Relaxed structures: YLuSi2O7

In YLuSi2O7, every Lu atom was replaced by Sc or La. Each began in the structure of YLuSi2O7, and the atoms and the lattice relaxed within its symmetry.

YScSi2O7 (C2), held on the lattice of YLuSi2O7, relaxed in PBEsol (VASP):
{"group": "C2", "cell": {"a": 6.78, "b": 8.851, "c": 4.726, "beta": 101.88}, "sites": [["O", "2b", 0, 0.9672, 0.5], ["O", "4c", 0.115, 0.5015, 0.2829], ["O", "4c", 0.2157, 0.1566, 0.2221], ["O", "4c", 0.2488, 0.3525, 0.7935], ["Sc", "2a", 0, 0.3156, 0], ["Si", "4c", 0.219, 0.9988, 0.4095], ["Y", "2a", 0, 0.6985, 0]]}
